Crystal record: C3Sn3Si2 (Cm)

This crystal was modelled from Ge3Si5 (I-42m; itself made from Si by substitution) by replacing 60% of the Si by Sn in an ordered pattern, then replacing Ge by C.

How was it computed?
r2SCAN: meta-GGA DFT (VASP), gave the structure
HSE06: hybrid DFT (VASP), at the r2SCAN geometry
PBEsol: plane-wave DFT (GPAW), relaxed for itself
PET-MAD-S 1.6: machine-learned potential, relaxed for itself

Computing times, on virtual CPUs of a shared Intel Xeon server
Method | k-points | One run
r2SCAN (VASP) | 6×6×6 | not given
r2SCAN (GPAW) | 6×6×6 | 11 min on 4 CPUs
PBEsol (GPAW) | 6×6×6 | 4.3 min on 2 CPUs
mBEEF (VASP) | 6×6×6 | not given
TPSSh (VASP) | 3×3×3 | not given
HSE06 (VASP) | 3×3×3 | not given
PET-MAD-S 1.6 | n/a | under 1 s on 1 CPU
One run is the wall time to compute the 8-atom cell from scratch, at fixed geometry with those k-points, plus any analysis of its bands, orbitals and charges, which differs between methods. Semilocal runs correct the energies, forces and stresses of TPSSh (VASP) and HSE06 (VASP) for a coarse k-mesh, and a single run's time leaves them out.

The formation energy's elemental references include diamond-cubic C. The HSE06 k-mesh is coarse, which can put its gap about 0.1 eV off.

Where are the atoms?
The crystal is monoclinic (Cm). Its primitive cell in POSCAR format:
C3Sn3Si2
1.0
2.5409 2.5449 -5.0172
-2.6349 -2.6391 -5.1253
-2.5089 2.599 5.0712
Si Sn C
2 3 3
Direct
0.6402 0.0859 0
0.5163 0.4656 0
0.0948 0.6464 0
0.358 0.3651 0.4536
0.9045 0.9115 0.5464
0.9626 0.013 0
0.7367 0.2311 0.4497
0.287 0.7814 0.5503

What does the calculation predict?
Property | r2SCAN | HSE06 | PBEsol | PET-MAD-S 1.6
Band gap (eV) | 0.49 | 0.85 | 0.33 | n/a
Formation energy (eV/atom) | 0.561 | n/a | 0.585 | 0.588
Volume per atom (Å³) | 16.77 | n/a | 16.58 | 16.71
Bulk modulus (GPa) | n/a | n/a | n/a | 121
Harmonic-mean electron mass (m_e) | 0.338 | 0.308 | 0.605 | n/a
Harmonic-mean hole mass (m_e) | 0.29 | 0.30 | 0.28 | n/a

In r2SCAN the gap is direct.

What is known of its stability?
At 0 K, PET-MAD-S 1.6 finds no imaginary vibration in a supercell of 64 atoms. In r2SCAN it is unstable against its elements.